Monoclinic Ga3AlSb2PN from first principles

This crystal was built from Ga3AlN4 (Pmm2; itself made from GaN by substitution) by replacing 75% of the N by P in an ordered pattern, then replacing P by Sb, then replacing 33.3% of the Sb by P in an ordered pattern.

r2SCAN: meta-GGA DFT, gave the structure
HSE06: hybrid DFT, relaxed for itself
PBEsol: plane-wave DFT, relaxed for itself

Computing times, on virtual CPUs of a shared AMD EPYC server
Method | k-points | One run
r2SCAN | 9×4×6 | 77 s on 1 CPU
PBEsol | 9×4×6 | 68 s on 1 CPU
r2SCAN+SOC | 9×4×6 | 1.8 min on 2 CPUs
HSE06 | 7×3×5 | 93 s on 2 CPUs
One run is the wall time to compute the 8-atom cell from scratch, at fixed geometry with those k-points, plus any analysis of its bands, orbitals and charges, which differs between methods.

The formation energy's elemental references include orthorhombic P. HSE06 tends to make a metal's bands too wide and its moments too large, so a GGA is often nearer to measurement. The density of states is a broadened average over interpolated bands, and can be 20% or more from the value at the Fermi level itself.

The crystal is monoclinic (Pm). Its primitive cell in POSCAR format:
Ga3AlSb2PN
1.0
3.8443 0 0
0 8.0038 0.0025
0 0.0017 5.4316
P N Sb Al Ga
1 1 2 1 3
Direct
0.5 0.7134 0.2568
0 0.5176 0.751
0.5 0.2735 0.26
0 0.9945 0.7548
0.5 0.5181 0.5925
0 0.7029 0.9996
0 0.3053 0.9447
0.5 0.9747 0.4406

Property | Method and value
Formation energy (eV/atom) | r2SCAN gives −0.261, HSE06 gives −0.232, PBEsol gives −0.190
Volume per atom (Å³) | r2SCAN gives 20.89, HSE06 gives 20.86, PBEsol gives 20.59
Bulk modulus (GPa) | HSE06 gives 76, PBEsol gives 72
Density of states within 0.4 eV of E_F (states/eV per atom) | r2SCAN gives 0.09, HSE06 gives 0.08, PBEsol gives 0.13
Shear modulus (GPa) | HSE06 gives 46, PBEsol gives 37
Debye temperature from elasticity (K) | HSE06 gives 355, PBEsol gives 319

It has no band gap in r2SCAN. It has none in HSE06 either.

At 0 K, r2SCAN finds no imaginary vibration at the zone centre. Its r2SCAN energy of mixing from Ga3AlSb3N and Ga3AlP3N in the Pmm2 structure is +14 meV/atom.